Tetragonal Sc4FeCo from first principles

Sc4FeCo was derived from Sc4RuCo (P4/mmm) by replacing Ru by Fe.

Method
VASP relaxed the cell in PBEsol, with PBE PAW potentials (Sc_sv, Fe, Co), a 450 eV cutoff, Gaussian smearing of 0.1 eV. That geometry also served for OFR2 (VASP) and LDA (GPAW).

Computing times, on virtual CPUs of a shared Intel Xeon server
Method | k-points | One run
PBEsol (VASP) | 11×11×3 | not given
LDA (GPAW) | 11×11×3 | 28 min on 2 CPUs
OFR2 (VASP) | 11×11×3 | not given
PBEsol+DMFT (w2dynamics) | 14×14×4 | not given
One run is the wall time to compute the 6-atom cell from scratch, at fixed geometry with those k-points, plus any analysis of its bands, orbitals and charges, which differs between methods. DMFT's k-points and times are for primitive cells, which can have fewer atoms, and one run covers its bands and all the iterations of its loop.

The orbital moments come from the runs for the magnetic anisotropy, which add spin-orbit coupling to each method's collinear density on a finer k-mesh than the one listed (in the first method, 21×21×6), with the spins along the crystal's main axis of symmetry. The element is Co. Such a moment is a mean over its atoms, is positive along an atom's spin, and counts only what lies near the atom, in a way that differs between programs. In tests, PBEsol's were about right for Ni, but 25 to 40% below the measured ones for Fe and Co. OFR2 is an orbital-free form of r2SCAN, made for metals, which takes the density's Laplacian in place of the kinetic energy density. Bulk Sc4FeCo was computed with parallel spins. At its relaxed geometry under PBEsol, the lower of two antiparallel starts ends within 15 meV per magnetic atom, so the true order is left open.

Properties
Property | PBEsol | OFR2 | LDA
Formation energy (eV/atom) | −0.196 | n/a | n/a
Spin moment per atom (μB) | 0.10 | 0.13 | 0.05
Volume per atom (Å³) | 18.17 | n/a | n/a
Orbital moment of the most magnetic element (μB) | 0.031 | n/a | 0.017

It has no band gap in PBEsol, and the states at the Fermi level are mainly Sc d and Co d. Dynamical mean-field theory (PBEsol+DMFT in w2dynamics; U = 7.3 eV and J = 0.88 eV on Co d; U = 6.6 eV and J = 0.82 eV on Fe d) describes the paramagnet at 600 K. Such results depend on U and J. The paramagnet is a Fermi liquid. It has a mass enhancement of 1.3 and no large unscreened d moment.

Stability
At 0 K, PBEsol finds no imaginary vibration at the zone centre.

Structure
data_Sc4FeCo
_symmetry_space_group_name_H-M 'P4/mmm'
_symmetry_Int_Tables_number 123
_cell_length_a 3.084
_cell_length_b 3.084
_cell_length_c 11.46
_cell_angle_alpha 90
_cell_angle_beta 90
_cell_angle_gamma 90
loop_
_atom_site_label
_atom_site_fract_x
_atom_site_fract_y
_atom_site_fract_z
Sc1 0 0 0.3712
Sc2 0.5 0.5 0.1312
Co1 0 0 0
Fe1 0.5 0.5 0.5